Relaxed structures: CoNiSSe

In CoNiSSe, every Ni atom was replaced by Mn or Pt. Each began in the structure of CoNiSSe, and the atoms and the lattice relaxed within its symmetry.

CoNiSSe (P-6m2), relaxed in PBE (VASP):
{"group": "P-6m2", "cell": {"a": 3.519, "c": 20.937}, "sites": [["Co", "2i", "2/3", "1/3", 0.0631], ["Co", "2i", "2/3", "1/3", 0.1813], ["Ni", "2i", "2/3", "1/3", 0.3131], ["Ni", "2i", "2/3", "1/3", 0.4335], ["S", "2g", 0, 0, 0.1227], ["S", "2g", 0, 0, 0.3728], ["Se", "1c", "1/3", "2/3", 0], ["Se", "1d", "1/3", "2/3", 0.5], ["Se", "2h", "1/3", "2/3", 0.2436]]}

CoPtSSe (P-6m2), held on the lattice of CoNiSSe, relaxed in PBE (VASP):
{"group": "P-6m2", "cell": {"a": 3.519, "c": 20.938}, "sites": [["Co", "2i", "2/3", "1/3", 0.0579], ["Co", "2i", "2/3", "1/3", 0.1686], ["Pt", "2i", "2/3", "1/3", 0.2959], ["Pt", "2i", "2/3", "1/3", 0.4288], ["S", "2g", 0, 0, 0.113], ["S", "2g", 0, 0, 0.3623], ["Se", "1c", "1/3", "2/3", 0], ["Se", "1d", "1/3", "2/3", 0.5], ["Se", "2h", "1/3", "2/3", 0.2233]]}
